Relaxed structures: Th2N2S

In Th2N2S, one S atom in 6 was replaced by As or Br. All runs used one cell of 30 atoms, in which the atoms and the lattice relaxed.

Th2N2S (P-3m1), relaxed in r2SCAN:
{"group": "P-3m1", "cell": {"a": 4.017, "c": 6.953}, "sites": [["N", "2d", "1/3", "2/3", 0.6303], ["S", "1a", 0, 0, 0], ["Th", "2d", "1/3", "2/3", 0.2887]]}

Th2N2S (P-3m1), relaxed in PBEsol:
{"group": "P-3m1", "cell": {"a": 3.984, "c": 6.844}, "sites": [["N", "2d", "1/3", "2/3", 0.6313], ["S", "1a", 0, 0, 0], ["Th", "2d", "1/3", "2/3", 0.2868]]}

Th2N2S (P-3m1), relaxed in r2SCAN+rVV10:
{"group": "P-3m1", "cell": {"a": 4.007, "c": 6.923}, "sites": [["N", "2d", "1/3", "2/3", 0.6309], ["S", "1a", 0, 0, 0], ["Th", "2d", "1/3", "2/3", 0.2879]]}

As substituting for S in Th2N2S (P-3m1), 1 in 6, spin-polarized, relaxed in r2SCAN:
{"group": "P-31m", "cell": {"a": 6.964, "c": 13.98}, "sites": [["As", "1a", 0, 0, 0], ["N", "6k", 0, 0.3326, 0.6835], ["N", "6k", 0, 0.3343, 0.1873], ["S", "1b", 0, 0, 0.5], ["S", "2c", "1/3", "2/3", 0], ["S", "2d", "1/3", "2/3", 0.5], ["Th", "6k", 0, 0.3334, 0.3564], ["Th", "6k", 0, 0.3334, 0.8549]]}

As substituting for S in Th2N2S (P-3m1), 1 in 6, spin-polarized, relaxed in PBEsol:
{"group": "P-31m", "cell": {"a": 6.899, "c": 13.777}, "sites": [["As", "1a", 0, 0, 0], ["N", "6k", 0, 0.3328, 0.6829], ["N", "6k", 0, 0.334, 0.1871], ["S", "1b", 0, 0, 0.5], ["S", "2c", "1/3", "2/3", 0], ["S", "2d", "1/3", "2/3", 0.5], ["Th", "6k", 0, 0.3332, 0.8559], ["Th", "6k", 0, 0.3333, 0.3574]]}

As substituting for S in Th2N2S (P-3m1), 1 in 6, spin-polarized, relaxed in r2SCAN+rVV10:
{"group": "P-31m", "cell": {"a": 6.944, "c": 13.922}, "sites": [["As", "1a", 0, 0, 0], ["N", "6k", 0, 0.3327, 0.6832], ["N", "6k", 0, 0.3343, 0.1871], ["S", "1b", 0, 0, 0.5], ["S", "2c", "1/3", "2/3", 0], ["S", "2d", "1/3", "2/3", 0.5], ["Th", "6k", 0, 0.3333, 0.8553], ["Th", "6k", 0, 0.3334, 0.3568]]}

Br substituting for S in Th2N2S (P-3m1), 1 in 6, relaxed in r2SCAN:
{"group": "P-31m", "cell": {"a": 6.964, "c": 14.077}, "sites": [["Br", "1a", 0, 0, 0], ["N", "6k", 0, 0.3263, 0.1877], ["N", "6k", 0, 0.3387, 0.6827], ["S", "1b", 0, 0, 0.5], ["S", "2c", "1/3", "2/3", 0], ["S", "2d", "1/3", "2/3", 0.5], ["Th", "6k", 0, 0.3321, 0.3576], ["Th", "6k", 0, 0.3453, 0.8494]]}

Br substituting for S in Th2N2S (P-3m1), 1 in 6, relaxed in PBEsol:
{"group": "P-31m", "cell": {"a": 6.903, "c": 13.853}, "sites": [["Br", "1a", 0, 0, 0], ["N", "6k", 0, 0.3258, 0.1871], ["N", "6k", 0, 0.3385, 0.6823], ["S", "1b", 0, 0, 0.5], ["S", "2c", "1/3", "2/3", 0], ["S", "2d", "1/3", "2/3", 0.5], ["Th", "6k", 0, 0.3318, 0.3585], ["Th", "6k", 0, 0.3449, 0.8506]]}

Br substituting for S in Th2N2S (P-3m1), 1 in 6, relaxed in r2SCAN+rVV10:
{"group": "P-31m", "cell": {"a": 6.945, "c": 14.009}, "sites": [["Br", "1a", 0, 0, 0], ["N", "6k", 0, 0.3259, 0.1873], ["N", "6k", 0, 0.3387, 0.6825], ["S", "1b", 0, 0, 0.5], ["S", "2c", "1/3", "2/3", 0], ["S", "2d", "1/3", "2/3", 0.5], ["Th", "6k", 0, 0.3319, 0.3579], ["Th", "6k", 0, 0.3452, 0.85]]}
